Crystal record: TaV2C2Si (P3m1)

This crystal was modelled from TaTi2C2Si (P3m1; itself made from Ti3C2Si by substitution) by replacing Ti by V.

Method
VASP relaxed the cell in PBEsol, with PBE PAW potentials (C, Si, V_sv, Ta_pv), a 520 eV cutoff, Gaussian smearing of 0.1 eV. A copy was also relaxed with the machine-learned potential PET-OMat-S.

Computing times, on virtual CPUs of a shared Intel Xeon server
Method | k-points | One run
PBEsol (VASP) | 12×12×2 | 85 s on 4 CPUs
PET-OMat-S | n/a | under 1 s on 1 CPU
One run is the wall time to compute the 12-atom cell from scratch, at fixed geometry with those k-points, plus any analysis of its bands, orbitals and charges, which differs between methods.

The formation energy's elemental references include diamond-cubic C. The density of states is a broadened average over interpolated bands, and can be 20% or more from the value at the Fermi level itself.

Structure
The crystal is trigonal (P3m1). Its primitive cell in fractional coordinates:
a, b, c = 2.998, 2.998, 17.192 Å; α, β, γ = 90°, 90°, 120°
C 0.3333 0.6667 0.425
C 0.6667 0.3333 0.9226
C 0.3333 0.6667 0.0612
C 0.6667 0.3333 0.5821
Si 0 0 0.7531
Si 0 0 0.2548
V 0.6667 0.3333 0.3634
V 0.3333 0.6667 0.8633
V 0.3333 0.6667 0.6437
V 0 0 0.9922
Ta 0.6667 0.3333 0.135
Ta 0 0 0.5036

Properties
Property | PBEsol | PET-OMat-S
Formation energy (eV/atom) | −0.578 | −0.552
Volume per atom (Å³) | 11.15 | 11.43
Bulk modulus (GPa) | n/a | 219
Density of states within 0.4 eV of E_F (states/eV per atom) | 0.63 | n/a

It has no band gap in PBEsol, and the states at the Fermi level are mainly V d.

Stability
At 0 K, PET-OMat-S finds no imaginary vibration in a supercell of 48 atoms.